Tetragonal LaAu2Ag2 from first principles

The starting structure is a calculated one from the Alexandria database (agm002907139).

How was it computed?
PBEsol: plane-wave DFT (our DFT code), gave the structure
HSE06: hybrid DFT (our DFT code), relaxed for itself

Computing times, on virtual CPUs of a shared Intel Xeon server
Method | k-points | One run
PBEsol (our DFT code) | 10×10×10 | 66 s on 1 CPU
r2SCAN (our DFT code) | 10×10×10 | 1.8 min on 1 CPU
HSE06 (our DFT code) | 8×8×8 | 2 min on 8 CPUs
One run is the wall time to compute the 5-atom cell from scratch, at fixed geometry with those k-points, plus any analysis of its bands, orbitals and charges, which differs between methods.

The plasma energy is the unscreened one, from the bands' slopes on the Fermi surface, which was sampled on a fine grid of its own, and not on the k-mesh. It is not the plasmon's energy, which is shifted by transitions between bands. Among metals that have been measured, Drude fits to optical data mostly come within 10% of such values for simple and noble metals. They are up to about 40% lower for transition metals and their compounds, and lower still for strongly correlated ones. The mean over directions is a root mean square. Spin-orbit coupling can matter with Au: in tests on metals with 5d elements, it lowered the plasma energy by 5% typically and 17% at most. The product ρλ of resistivity and mean free path follows from the Fermi surface alone, which was sampled on a fine grid of its own, and not on the k-mesh. It assumes one mean free path λ for all electrons, and gives neither ρ nor λ by itself. The smaller it is, the less resistivity a thin film's or wire's surfaces add. As a guide to real films it is rough: among metals that have been measured, fits to resistivity against thickness match it for some, and are larger for most, at times tenfold. The mean over directions is a harmonic one, and can be far from the value in any one direction: here the values in the basal plane and along c differ by a factor of up to 1.6. Spin-orbit coupling can matter with Au: in tests on W and Pt, it raised ρλ by 10 to 25%. HSE06 tends to make a metal's bands too wide and its moments too large, so a GGA is often nearer to measurement.

Where are the atoms?
The crystal is tetragonal (I4/mmm). Its primitive cell in extended XYZ format, in Å:
5
Lattice="0 -4.0177 0 -4.0177 0 0 2.0088 -2.0088 -6.6047" pbc="T T T"
Ag -2.009 -4.018 -3.302
Ag 0 -2.009 -3.302
La 0 0 0
Au -2.009 -2.009 -1.365
Au 0 -4.018 -5.24

What does the calculation predict?
Method | Formation energy (eV/atom) | Volume per atom (Å³) | Drude plasma energy (mean over directions), in eV | Resistivity times mean free path, ρλ (mean over directions), in 10⁻¹⁶ Ω m²
PBEsol | −0.413 | 21.32 | 4.77 | 15.5
HSE06 | −0.444 | 22.42 | n/a | n/a

It has no band gap in PBEsol. It has none in HSE06 either.

What is known of its stability?
At 0 K, PBEsol finds an imaginary vibration in a supercell of 320 atoms, which may only come from too few k-points, though PBEsol in the program VASP finds no imaginary vibration at the zone centre.